Relaxed structures: Au3Ag3Sn2

One point defect at a time was put into Au3Ag3Sn2: Sn vacancy (site 2 of 2); Ag-on-Sn antisite (site 2 of 2); Au vacancy. The perfect cell has 24 atoms. Its lattice was held, and the atoms relaxed.

A neutral Sn vacancy (site 2 of 2) in Au3Ag3Sn2 (P-6m2), 24-atom cell, relaxed in PBEsol (GPAW):
{"group": "R32", "cell": {"a": 10.337, "c": 14.319}, "sites": [["Ag", "9e", 0, 0.4915, 0.5], ["Ag", "18f", 0.0096, 0.5056, 0.1681], ["Au", "9d", 0, 0.1825, 0], ["Au", "18f", 0.0065, 0.1648, 0.3354], ["Sn", "6c", 0, 0, 0.1588], ["Sn", "9d", 0, 0.6652, 0]]}

A neutral Ag-on-Sn antisite (site 2 of 2) in Au3Ag3Sn2 (P-6m2), 24-atom cell, relaxed in PBEsol (GPAW):
{"group": "R32", "cell": {"a": 10.337, "c": 14.319}, "sites": [["Ag", "3b", 0, 0, 0.5], ["Ag", "9e", 0, 0.4939, 0.5], ["Ag", "18f", 0.0043, 0.5022, 0.1664], ["Au", "9d", 0, 0.1732, 0], ["Au", "18f", 0.0011, 0.1669, 0.3354], ["Sn", "6c", 0, 0, 0.1654], ["Sn", "9d", 0, 0.6659, 0]]}

A neutral Au vacancy in Au3Ag3Sn2 (P-6m2), 24-atom cell, relaxed in PBEsol (GPAW):
23
Lattice="2.9841 -5.1685 -4.773 -5.9681 0 -4.773 2.9841 5.1685 -4.773" pbc="T T T"
Sn 0.122 0.006 -11.929
Ag -0.013 -1.773 -9.572
Sn 2.97 -1.67 -9.606
Ag -1.468 -4.289 -9.543
Ag 1.52 0.848 -9.52
Ag -1.49 0.871 -9.527
Au 1.417 -2.698 -7.193
Au 4.43 -2.556 -7.21
Sn 0 -0.07 -7.16
Au -3.08 0.082 -7.167
Au 3.08 0.082 -7.152
Au -1.51 2.575 -7.177
Au -1.417 -2.698 -7.126
Au -4.43 -2.556 -7.109
Au 1.51 2.575 -7.142
Ag 1.468 -4.289 -4.776
Sn 2.984 -1.713 -4.773
Ag -1.52 0.848 -4.799
Ag 1.49 0.871 -4.792
Ag 2.984 3.449 -4.773
Ag 0.013 -1.773 -4.747
Sn -2.97 -1.67 -4.713
Sn -0.122 0.006 -2.39
